Relaxed structures: In3Ga4P6As

Biaxial strain was applied to In3Ga4P6As in the (0001) plane. Positive strain is tensile. Indices refer to the conventional cell of the ordered crystal (R3m). The atoms and the rest of the lattice relaxed, so that the only stress is the imposed one.

In3Ga4P6As (R3m), relaxed in HSE06:
{"group": "R3m", "cell": {"a": 4.017, "c": 69.14}, "sites": [["As", "3a", 0, 0, 0.0395], ["Ga", "3a", 0, 0, 0.1413], ["Ga", "3a", 0, 0, 0.4297], ["Ga", "3a", 0, 0, 0.57], ["Ga", "3a", 0, 0, 0.7182], ["In", "3a", 0, 0, 0.0014], ["In", "3a", 0, 0, 0.2844], ["In", "3a", 0, 0, 0.8557], ["P", "3a", 0, 0, 0.1755], ["P", "3a", 0, 0, 0.3211], ["P", "3a", 0, 0, 0.464], ["P", "3a", 0, 0, 0.6041], ["P", "3a", 0, 0, 0.7524], ["P", "3a", 0, 0, 0.8927]]}

In3Ga4P6As (R3m), relaxed in r2SCAN+D3(BJ):
{"group": "R3m", "cell": {"a": 3.993, "c": 68.796}, "sites": [["As", "3a", 0, 0, 0.0397], ["Ga", "3a", 0, 0, 0.1412], ["Ga", "3a", 0, 0, 0.4297], ["Ga", "3a", 0, 0, 0.5699], ["Ga", "3a", 0, 0, 0.7183], ["In", "3a", 0, 0, 0.0016], ["In", "3a", 0, 0, 0.2844], ["In", "3a", 0, 0, 0.8557], ["P", "3a", 0, 0, 0.1753], ["P", "3a", 0, 0, 0.3211], ["P", "3a", 0, 0, 0.464], ["P", "3a", 0, 0, 0.604], ["P", "3a", 0, 0, 0.7525], ["P", "3a", 0, 0, 0.8927]]}

In3Ga4P6As (R3m), -3% biaxial strain in the (0001) plane, relaxed in HSE06:
{"group": "R3m", "cell": {"a": 3.896, "c": 70.202}, "sites": [["As", "3a", 0, 0, 0.0394], ["Ga", "3a", 0, 0, 0.1414], ["Ga", "3a", 0, 0, 0.43], ["Ga", "3a", 0, 0, 0.5701], ["Ga", "3a", 0, 0, 0.7186], ["In", "3a", 0, 0, 0.002], ["In", "3a", 0, 0, 0.2848], ["In", "3a", 0, 0, 0.8561], ["P", "3a", 0, 0, 0.1749], ["P", "3a", 0, 0, 0.3208], ["P", "3a", 0, 0, 0.4637], ["P", "3a", 0, 0, 0.6036], ["P", "3a", 0, 0, 0.7522], ["P", "3a", 0, 0, 0.8923]]}

In3Ga4P6As (R3m), -3% biaxial strain in the (0001) plane, relaxed in PBEsol:
{"group": "R3m", "cell": {"a": 3.879, "c": 69.953}, "sites": [["As", "3a", 0, 0, 0.0395], ["Ga", "3a", 0, 0, 0.1414], ["Ga", "3a", 0, 0, 0.43], ["Ga", "3a", 0, 0, 0.57], ["Ga", "3a", 0, 0, 0.7187], ["In", "3a", 0, 0, 0.0021], ["In", "3a", 0, 0, 0.2848], ["In", "3a", 0, 0, 0.8561], ["P", "3a", 0, 0, 0.1748], ["P", "3a", 0, 0, 0.3207], ["P", "3a", 0, 0, 0.4637], ["P", "3a", 0, 0, 0.6035], ["P", "3a", 0, 0, 0.7523], ["P", "3a", 0, 0, 0.8923]]}

In3Ga4P6As (R3m), -3% biaxial strain in the (0001) plane, relaxed in r2SCAN:
{"group": "R3m", "cell": {"a": 3.892, "c": 70.142}, "sites": [["As", "3a", 0, 0, 0.0396], ["Ga", "3a", 0, 0, 0.1413], ["Ga", "3a", 0, 0, 0.43], ["Ga", "3a", 0, 0, 0.5701], ["Ga", "3a", 0, 0, 0.7187], ["In", "3a", 0, 0, 0.0022], ["In", "3a", 0, 0, 0.2848], ["In", "3a", 0, 0, 0.8561], ["P", "3a", 0, 0, 0.1748], ["P", "3a", 0, 0, 0.3208], ["P", "3a", 0, 0, 0.4637], ["P", "3a", 0, 0, 0.6035], ["P", "3a", 0, 0, 0.7523], ["P", "3a", 0, 0, 0.8923]]}

In3Ga4P6As (R3m), -3% biaxial strain in the (0001) plane, relaxed in r2SCAN+D3(BJ):
{"group": "R3m", "cell": {"a": 3.874, "c": 69.869}, "sites": [["As", "3a", 0, 0, 0.9604], ["Ga", "3a", 0, 0, 0.2813], ["Ga", "3a", 0, 0, 0.43], ["Ga", "3a", 0, 0, 0.57], ["Ga", "3a", 0, 0, 0.8587], ["In", "3a", 0, 0, 0.1439], ["In", "3a", 0, 0, 0.7152], ["In", "3a", 0, 0, 0.9978], ["P", "3a", 0, 0, 0.1077], ["P", "3a", 0, 0, 0.2477], ["P", "3a", 0, 0, 0.3966], ["P", "3a", 0, 0, 0.5364], ["P", "3a", 0, 0, 0.6792], ["P", "3a", 0, 0, 0.8253]]}

In3Ga4P6As (R3m), -1.5% biaxial strain in the (0001) plane, relaxed in HSE06:
{"group": "R3m", "cell": {"a": 3.956, "c": 69.659}, "sites": [["As", "3a", 0, 0, 0.0395], ["Ga", "3a", 0, 0, 0.1414], ["Ga", "3a", 0, 0, 0.4299], ["Ga", "3a", 0, 0, 0.57], ["Ga", "3a", 0, 0, 0.7184], ["In", "3a", 0, 0, 0.0017], ["In", "3a", 0, 0, 0.2846], ["In", "3a", 0, 0, 0.8559], ["P", "3a", 0, 0, 0.1752], ["P", "3a", 0, 0, 0.3209], ["P", "3a", 0, 0, 0.4639], ["P", "3a", 0, 0, 0.6039], ["P", "3a", 0, 0, 0.7523], ["P", "3a", 0, 0, 0.8925]]}

In3Ga4P6As (R3m), -1.5% biaxial strain in the (0001) plane, relaxed in PBEsol:
{"group": "R3m", "cell": {"a": 3.939, "c": 69.38}, "sites": [["As", "3a", 0, 0, 0.9604], ["Ga", "3a", 0, 0, 0.2815], ["Ga", "3a", 0, 0, 0.4301], ["Ga", "3a", 0, 0, 0.5701], ["Ga", "3a", 0, 0, 0.8587], ["In", "3a", 0, 0, 0.1441], ["In", "3a", 0, 0, 0.7154], ["In", "3a", 0, 0, 0.9982], ["P", "3a", 0, 0, 0.1075], ["P", "3a", 0, 0, 0.2476], ["P", "3a", 0, 0, 0.3963], ["P", "3a", 0, 0, 0.5361], ["P", "3a", 0, 0, 0.6791], ["P", "3a", 0, 0, 0.8249]]}

In3Ga4P6As (R3m), -1.5% biaxial strain in the (0001) plane, relaxed in r2SCAN:
{"group": "R3m", "cell": {"a": 3.952, "c": 69.606}, "sites": [["As", "3a", 0, 0, 0.0396], ["Ga", "3a", 0, 0, 0.1413], ["Ga", "3a", 0, 0, 0.4299], ["Ga", "3a", 0, 0, 0.57], ["Ga", "3a", 0, 0, 0.7185], ["In", "3a", 0, 0, 0.0019], ["In", "3a", 0, 0, 0.2846], ["In", "3a", 0, 0, 0.8559], ["P", "3a", 0, 0, 0.175], ["P", "3a", 0, 0, 0.321], ["P", "3a", 0, 0, 0.4638], ["P", "3a", 0, 0, 0.6037], ["P", "3a", 0, 0, 0.7524], ["P", "3a", 0, 0, 0.8925]]}

In3Ga4P6As (R3m), -1.5% biaxial strain in the (0001) plane, relaxed in r2SCAN+D3(BJ):
{"group": "R3m", "cell": {"a": 3.934, "c": 69.322}, "sites": [["As", "3a", 0, 0, 0.0397], ["Ga", "3a", 0, 0, 0.1412], ["Ga", "3a", 0, 0, 0.4299], ["Ga", "3a", 0, 0, 0.5699], ["Ga", "3a", 0, 0, 0.7185], ["In", "3a", 0, 0, 0.0019], ["In", "3a", 0, 0, 0.2846], ["In", "3a", 0, 0, 0.8559], ["P", "3a", 0, 0, 0.175], ["P", "3a", 0, 0, 0.3209], ["P", "3a", 0, 0, 0.4638], ["P", "3a", 0, 0, 0.6037], ["P", "3a", 0, 0, 0.7524], ["P", "3a", 0, 0, 0.8925]]}

In3Ga4P6As (R3m), +1.5% biaxial strain in the (0001) plane, relaxed in HSE06:
{"group": "R3m", "cell": {"a": 4.077, "c": 68.646}, "sites": [["As", "3a", 0, 0, 0.0396], ["Ga", "3a", 0, 0, 0.1413], ["Ga", "3a", 0, 0, 0.4296], ["Ga", "3a", 0, 0, 0.5699], ["Ga", "3a", 0, 0, 0.718], ["In", "3a", 0, 0, 0.0012], ["In", "3a", 0, 0, 0.2842], ["In", "3a", 0, 0, 0.8556], ["P", "3a", 0, 0, 0.1757], ["P", "3a", 0, 0, 0.3212], ["P", "3a", 0, 0, 0.4642], ["P", "3a", 0, 0, 0.6043], ["P", "3a", 0, 0, 0.7525], ["P", "3a", 0, 0, 0.8928]]}

In3Ga4P6As (R3m), +1.5% biaxial strain in the (0001) plane, relaxed in PBEsol:
{"group": "R3m", "cell": {"a": 4.059, "c": 68.306}, "sites": [["As", "3a", 0, 0, 0.9603], ["Ga", "3a", 0, 0, 0.282], ["Ga", "3a", 0, 0, 0.4302], ["Ga", "3a", 0, 0, 0.5704], ["Ga", "3a", 0, 0, 0.8588], ["In", "3a", 0, 0, 0.1444], ["In", "3a", 0, 0, 0.7159], ["In", "3a", 0, 0, 0.9988], ["P", "3a", 0, 0, 0.1072], ["P", "3a", 0, 0, 0.2474], ["P", "3a", 0, 0, 0.3958], ["P", "3a", 0, 0, 0.5358], ["P", "3a", 0, 0, 0.6788], ["P", "3a", 0, 0, 0.8244]]}

In3Ga4P6As (R3m), +1.5% biaxial strain in the (0001) plane, relaxed in r2SCAN:
{"group": "R3m", "cell": {"a": 4.073, "c": 68.596}, "sites": [["As", "3a", 0, 0, 0.0398], ["Ga", "3a", 0, 0, 0.1412], ["Ga", "3a", 0, 0, 0.4296], ["Ga", "3a", 0, 0, 0.5699], ["Ga", "3a", 0, 0, 0.7181], ["In", "3a", 0, 0, 0.0013], ["In", "3a", 0, 0, 0.2842], ["In", "3a", 0, 0, 0.8555], ["P", "3a", 0, 0, 0.1755], ["P", "3a", 0, 0, 0.3213], ["P", "3a", 0, 0, 0.4641], ["P", "3a", 0, 0, 0.6042], ["P", "3a", 0, 0, 0.7525], ["P", "3a", 0, 0, 0.8928]]}

In3Ga4P6As (R3m), +1.5% biaxial strain in the (0001) plane, relaxed in r2SCAN+D3(BJ):
{"group": "R3m", "cell": {"a": 4.053, "c": 68.291}, "sites": [["As", "3a", 0, 0, 0.0398], ["Ga", "3a", 0, 0, 0.1412], ["Ga", "3a", 0, 0, 0.4296], ["Ga", "3a", 0, 0, 0.5698], ["Ga", "3a", 0, 0, 0.7181], ["In", "3a", 0, 0, 0.0013], ["In", "3a", 0, 0, 0.2842], ["In", "3a", 0, 0, 0.8555], ["P", "3a", 0, 0, 0.1755], ["P", "3a", 0, 0, 0.3213], ["P", "3a", 0, 0, 0.4641], ["P", "3a", 0, 0, 0.6042], ["P", "3a", 0, 0, 0.7526], ["P", "3a", 0, 0, 0.8928]]}

In3Ga4P6As (R3m), +3% biaxial strain in the (0001) plane, relaxed in HSE06:
{"group": "R3m", "cell": {"a": 4.137, "c": 68.179}, "sites": [["As", "3a", 0, 0, 0.0396], ["Ga", "3a", 0, 0, 0.1413], ["Ga", "3a", 0, 0, 0.4295], ["Ga", "3a", 0, 0, 0.5699], ["Ga", "3a", 0, 0, 0.7178], ["In", "3a", 0, 0, 0.0009], ["In", "3a", 0, 0, 0.284], ["In", "3a", 0, 0, 0.8554], ["P", "3a", 0, 0, 0.1759], ["P", "3a", 0, 0, 0.3214], ["P", "3a", 0, 0, 0.4643], ["P", "3a", 0, 0, 0.6046], ["P", "3a", 0, 0, 0.7526], ["P", "3a", 0, 0, 0.8929]]}

In3Ga4P6As (R3m), +3% biaxial strain in the (0001) plane, relaxed in PBEsol:
{"group": "R3m", "cell": {"a": 4.119, "c": 67.805}, "sites": [["As", "3a", 0, 0, 0.0398], ["Ga", "3a", 0, 0, 0.1412], ["Ga", "3a", 0, 0, 0.4295], ["Ga", "3a", 0, 0, 0.5697], ["Ga", "3a", 0, 0, 0.7178], ["In", "3a", 0, 0, 0.001], ["In", "3a", 0, 0, 0.2839], ["In", "3a", 0, 0, 0.8554], ["P", "3a", 0, 0, 0.1759], ["P", "3a", 0, 0, 0.3214], ["P", "3a", 0, 0, 0.4644], ["P", "3a", 0, 0, 0.6045], ["P", "3a", 0, 0, 0.7527], ["P", "3a", 0, 0, 0.893]]}

In3Ga4P6As (R3m), +3% biaxial strain in the (0001) plane, relaxed in r2SCAN:
{"group": "R3m", "cell": {"a": 4.133, "c": 68.125}, "sites": [["As", "3a", 0, 0, 0.9602], ["Ga", "3a", 0, 0, 0.2821], ["Ga", "3a", 0, 0, 0.4302], ["Ga", "3a", 0, 0, 0.5705], ["Ga", "3a", 0, 0, 0.8588], ["In", "3a", 0, 0, 0.1446], ["In", "3a", 0, 0, 0.716], ["In", "3a", 0, 0, 0.999], ["P", "3a", 0, 0, 0.1071], ["P", "3a", 0, 0, 0.2474], ["P", "3a", 0, 0, 0.3956], ["P", "3a", 0, 0, 0.5357], ["P", "3a", 0, 0, 0.6786], ["P", "3a", 0, 0, 0.8242]]}

In3Ga4P6As (R3m), +3% biaxial strain in the (0001) plane, relaxed in r2SCAN+D3(BJ):
{"group": "R3m", "cell": {"a": 4.113, "c": 67.809}, "sites": [["As", "3a", 0, 0, 0.9602], ["Ga", "3a", 0, 0, 0.2821], ["Ga", "3a", 0, 0, 0.4302], ["Ga", "3a", 0, 0, 0.5705], ["Ga", "3a", 0, 0, 0.8589], ["In", "3a", 0, 0, 0.1446], ["In", "3a", 0, 0, 0.716], ["In", "3a", 0, 0, 0.9989], ["P", "3a", 0, 0, 0.1071], ["P", "3a", 0, 0, 0.2474], ["P", "3a", 0, 0, 0.3956], ["P", "3a", 0, 0, 0.5357], ["P", "3a", 0, 0, 0.6786], ["P", "3a", 0, 0, 0.8242]]}

In3Ga4P6As (R3m), +3% biaxial strain in the (0001) plane, other dimensions held, relaxed in HSE06:
{"group": "R3m", "cell": {"a": 4.137, "c": 69.14}, "sites": [["As", "3a", 0, 0, 0.0395], ["Ga", "3a", 0, 0, 0.1414], ["Ga", "3a", 0, 0, 0.4296], ["Ga", "3a", 0, 0, 0.57], ["Ga", "3a", 0, 0, 0.7179], ["In", "3a", 0, 0, 0.001], ["In", "3a", 0, 0, 0.2841], ["In", "3a", 0, 0, 0.8555], ["P", "3a", 0, 0, 0.1758], ["P", "3a", 0, 0, 0.3212], ["P", "3a", 0, 0, 0.4642], ["P", "3a", 0, 0, 0.6044], ["P", "3a", 0, 0, 0.7525], ["P", "3a", 0, 0, 0.8928]]}

In3Ga4P6As (R3m), +3% biaxial strain in the (0001) plane, other dimensions held, relaxed in PBEsol:
{"group": "R3m", "cell": {"a": 4.119, "c": 68.832}, "sites": [["As", "3a", 0, 0, 0.0397], ["Ga", "3a", 0, 0, 0.1413], ["Ga", "3a", 0, 0, 0.4296], ["Ga", "3a", 0, 0, 0.5699], ["Ga", "3a", 0, 0, 0.718], ["In", "3a", 0, 0, 0.0011], ["In", "3a", 0, 0, 0.2841], ["In", "3a", 0, 0, 0.8555], ["P", "3a", 0, 0, 0.1758], ["P", "3a", 0, 0, 0.3213], ["P", "3a", 0, 0, 0.4642], ["P", "3a", 0, 0, 0.6044], ["P", "3a", 0, 0, 0.7525], ["P", "3a", 0, 0, 0.8928]]}

In3Ga4P6As (R3m), +3% biaxial strain in the (0001) plane, other dimensions held, relaxed in r2SCAN:
{"group": "R3m", "cell": {"a": 4.133, "c": 69.09}, "sites": [["As", "3a", 0, 0, 0.9603], ["Ga", "3a", 0, 0, 0.282], ["Ga", "3a", 0, 0, 0.4301], ["Ga", "3a", 0, 0, 0.5703], ["Ga", "3a", 0, 0, 0.8587], ["In", "3a", 0, 0, 0.1446], ["In", "3a", 0, 0, 0.7159], ["In", "3a", 0, 0, 0.9989], ["P", "3a", 0, 0, 0.1072], ["P", "3a", 0, 0, 0.2475], ["P", "3a", 0, 0, 0.3957], ["P", "3a", 0, 0, 0.5358], ["P", "3a", 0, 0, 0.6787], ["P", "3a", 0, 0, 0.8243]]}

In3Ga4P6As (R3m), +3% biaxial strain in the (0001) plane, other dimensions held, relaxed in r2SCAN+D3(BJ):
{"group": "R3m", "cell": {"a": 4.113, "c": 68.798}, "sites": [["As", "3a", 0, 0, 0.9603], ["Ga", "3a", 0, 0, 0.282], ["Ga", "3a", 0, 0, 0.4301], ["Ga", "3a", 0, 0, 0.5704], ["Ga", "3a", 0, 0, 0.8587], ["In", "3a", 0, 0, 0.1446], ["In", "3a", 0, 0, 0.7159], ["In", "3a", 0, 0, 0.9988], ["P", "3a", 0, 0, 0.1072], ["P", "3a", 0, 0, 0.2475], ["P", "3a", 0, 0, 0.3957], ["P", "3a", 0, 0, 0.5358], ["P", "3a", 0, 0, 0.6787], ["P", "3a", 0, 0, 0.8243]]}
